CoCuNiSn (F-43m)

CoCuNiSn was derived from AgCuNiSn (F-43m; itself made from Ni3Sn by substitution) by replacing Ag by Au, then replacing Au by Co.

Method
The geometry is from PBEsol (GPAW, 650 eV cutoff) under symmetry constraints. Single-point runs followed with r2SCAN+rVV10 (VASP). Values from the machine-learned potential PET-OMat-S follow a separate relaxation.

Computing times, on virtual CPUs of a shared server
Method | k-points | One run
PBEsol (GPAW) | 10×10×10 | 2.1 min on 2 CPUs
r2SCAN+rVV10 (VASP) | 10×10×10 | not given
PET-OMat-S | n/a | under 1 s on 1 CPU
One run is the wall time to compute the 4-atom cell from scratch, at fixed geometry with those k-points, plus any analysis of its bands, orbitals and charges, which differs between methods.

A machine-learned potential finds that this structure, once disturbed, distorts and gains at least 29 meV per atom. The density of states is a broadened average over interpolated bands, and can be 20% or more from the value at the Fermi level itself. The Fermi velocity is from interpolated bands, which at times puts it 10 to 20% too low. The spins were started parallel, and another order may lie lower.

Structure
The crystal is cubic (F-43m). Its primitive cell in extended XYZ format, in Å:
4
Lattice="0 2.9482 2.9482 2.9482 0 2.9482 2.9482 2.9482 0" pbc="T T T"
Ni 2.948 2.948 2.948
Cu 4.422 4.422 4.422
Co 1.474 1.474 1.474
Sn 0 0 0

Properties
Formation energy (eV/atom): PBEsol gives 0.034, PET-OMat-S gives 0.070
Spin moment per atom (μB): PBEsol gives 0.11, r2SCAN+rVV10 gives 0.43
Volume per atom (Å³): PBEsol gives 12.81, PET-OMat-S gives 13.39
Density of states at E_F (states/eV per atom): PBEsol gives 0.88, r2SCAN+rVV10 gives 0.65
Highest phonon at Γ (cm⁻¹): PET-OMat-S gives 215
Mean Fermi velocity (10⁵ m/s): PBEsol gives 3.5, r2SCAN+rVV10 gives 4.7

It has no band gap in PBEsol, and the states at the Fermi level are mainly Co d and Ni d.

Stability
At 0 K, PBEsol in the program VASP finds almost no stiffness against one strain. In PBEsol it is unstable against its elements.